Monoclinic Cs2SrZn2S4 from first principles

The starting structure is a calculated one from the Alexandria database (agm004563856).

HSE06: hybrid DFT (our DFT code), gave the structure
r2SCAN: meta-GGA DFT (our DFT code), relaxed for itself
PET-OMat-S: machine-learned potential, relaxed for itself
r2SCAN+D3(BJ)-ATM: meta-GGA DFT (our DFT code), relaxed for itself

Computing times, on virtual CPUs of a shared Intel Xeon server
Method | k-points | One run
HSE06 (our DFT code) | 7×4×7 | 2.7 min on 6 CPUs
HSE06 (VASP) | 4×2×4 | not given
r2SCAN (our DFT code) | 7×4×7 | 2 min on 2 CPUs
r2SCAN+D3(BJ)-ATM (our DFT code) | 7×4×7 | 63 s on 2 CPUs
HISS (our DFT code) | 4×2×4 | 2.5 min on 1 CPU
PET-OMat-S | n/a | under 1 s on 1 CPU
One run is the wall time to compute the 9-atom cell from scratch, at fixed geometry with those k-points, plus any analysis of its bands, orbitals and charges, which differs between methods. Semilocal runs correct the energies, forces and stresses of HSE06 (VASP) and HISS (our DFT code) for a coarse k-mesh, and a single run's time leaves them out.

The formation energy's elemental references include the S8 molecule.

The crystal is monoclinic (C2/m). Its primitive cell in extended XYZ format, in Å:
9
Lattice="0 4.1388 0 -2.8046 0 7.7445 8.008 -2.0694 -0.009" pbc="T T T"
S 2.895 0 1.106
S 2.309 2.069 6.629
S 6.869 0 1.747
S -1.665 2.069 5.988
Zn 5.153 0 0.234
Zn 0.05 2.069 7.501
Sr 0 0 0
Cs 0.537 0 4.211
Cs 4.667 2.069 3.524

At 0 K, PBEsol in our DFT code finds no imaginary vibration at the zone centre.

Band gap (eV): HSE06 gives 3.37, r2SCAN gives 2.86, r2SCAN+D3(BJ)-ATM gives 2.91
Formation energy (eV/atom): HSE06 gives −1.390, r2SCAN gives −1.489, PET-OMat-S gives −1.257, r2SCAN+D3(BJ)-ATM gives −1.538
Volume per atom (Å³): HSE06 gives 28.51, r2SCAN gives 28.18, PET-OMat-S gives 29.00, r2SCAN+D3(BJ)-ATM gives 27.64
Bulk modulus (GPa): PET-OMat-S gives 24
Harmonic-mean electron mass (m_e): r2SCAN gives 0.312, r2SCAN+D3(BJ)-ATM gives 0.314
Shear modulus (GPa): PET-OMat-S gives 14

In HSE06 the gap is direct; the valence edge is mainly S p; the conduction edge is mainly S s and Zn s.